Computed properties of Ta3NbCo8Al4 (Pm-3m)

Ta3NbCo8Al4 was derived from NbCo2Al (Fm-3m) by replacing 75% of the Nb by Ta in an ordered pattern.

Method
VASP relaxed the cell in PBEsol, with PBE PAW potentials (Al, Co, Nb_sv, Ta_pv), a 450 eV cutoff, Gaussian smearing of 0.1 eV. A copy was also relaxed with the machine-learned potential MACE-MPA-0.

Computing times, on virtual CPUs of a shared Intel Xeon server
Method | k-points | One run
PBEsol (VASP) | 6×6×6 | not given
LAK (VASP) | 6×6×6 | not given
MACE-MPA-0 | n/a | under 1 s on 1 CPU
PBEsol+DMFT (w2dynamics) | 6×6×6 | 16 min on 8 CPUs
One run is the wall time to compute the 16-atom cell from scratch, at fixed geometry with those k-points, plus any analysis of its bands, orbitals and charges, which differs between methods. DMFT's k-points and times are for primitive cells, which can have fewer atoms, and one run covers its bands and all the iterations of its loop.

The orbital moments come from the runs for the magnetic anisotropy, which add spin-orbit coupling to each method's collinear density on a finer k-mesh than the one listed (in the first method, 8×8×8), with the spins along a cube axis. The element is Co. Such a moment is a mean over its atoms, is positive along an atom's spin, and counts only what lies near the atom, in a way that differs between programs. In tests, PBEsol's were about right for Ni, but 25 to 40% below the measured ones for Fe and Co. Bulk Ta3NbCo8Al4 was computed with parallel spins. At its relaxed geometry under PBEsol, one antiparallel start ends about 60 meV per magnetic atom higher, and no other order was tried.

Structure
The crystal is cubic (Pm-3m). Its primitive cell in POSCAR format:
Ta3NbCo8Al4
1.0
0 0 -5.8887
0 5.8887 0
5.8887 0 0
Al Co Ta Nb
4 8 3 1
Direct
0.5 0.5 0.5
0.5 0 0
0 0.5 0
0 0 0.5
0.7504 0.2504 0.2496
0.7504 0.7496 0.7504
0.2496 0.2504 0.7504
0.2496 0.7496 0.2496
0.2496 0.7496 0.7504
0.2496 0.2504 0.2496
0.7504 0.7496 0.2496
0.7504 0.2504 0.7504
0 0 0
0 0.5 0.5
0.5 0.5 0
0.5 0 0.5

Properties
Method | Formation energy (eV/atom) | Spin moment per atom (μB) | Volume per atom (Å³) | Orbital moment of the most magnetic element (μB)
PBEsol | −0.472 | 0.49 | 12.76 | 0.048
MACE-MPA-0 | −0.454 | n/a | 12.93 | n/a

It has no band gap in PBEsol, and the states at the Fermi level are mainly Co d. Dynamical mean-field theory (PBEsol+DMFT in w2dynamics; U = 7.3 eV and J = 0.88 eV on Co d; U = 3 eV and J = 0.48 eV on Nb d) describes the paramagnet at 600 K. Such results depend on U and J. The paramagnet is a metal whose quasiparticles are damped, so its mass enhancement is rough. It has a mass enhancement of 1.9 and no large unscreened d moment.

Stability
At 0 K, MACE-MPA-0 finds no imaginary vibration at the zone centre.